Trigonal Pt3SeS5 from first principles

The starting structure is that of PtS2 (P-3m1), with 1/6 of the S replaced by Se in one ordered arrangement.

How was it computed?
rev-vdW-DF2: plane-wave DFT (VASP), gave the structure
r2SCAN+rVV10: meta-GGA DFT (VASP), relaxed for itself

Computing times, on virtual CPUs of a shared server
Method | k-points | One run
rev-vdW-DF2 (VASP) | 9×9×2 | 1.9 min on 4 CPUs
r2SCAN+rVV10 (VASP) | 9×9×2 | 2.6 min on 16 CPUs
HSE06 (VASP) | 5×5×1 | 5.7 min on 2 CPUs
One run is the wall time to compute the 9-atom cell from scratch, at fixed geometry with those k-points, plus any analysis of its bands, orbitals and charges, which differs between methods.

The density of states is a broadened average over interpolated bands, and can be 20% or more from the value at the Fermi level itself. The formation energy's elemental references include the S8 molecule.

What does the calculation predict?
Formation energy (eV/atom): rev-vdW-DF2 gives −0.457
Density of states within 0.4 eV of E_F (states/eV per atom): rev-vdW-DF2 gives 0.13, r2SCAN+rVV10 gives 0.05

Where are the atoms?
The crystal is trigonal (P3m1). Its primitive cell in extended XYZ format, in Å:
9
Lattice="1.808 -3.1316 0 -3.6161 0 0 0 0 -14.7472" pbc="T T T"
S 0 0 -11.023
S 0 -2.088 -13.385
S 0 0 -6.228
S 0 -2.088 -8.612
S 0 -2.088 -3.813
Se 0 0 -1.228
Pt -1.808 -1.044 -14.609
Pt -1.808 -1.044 -9.816
Pt -1.808 -1.044 -5.021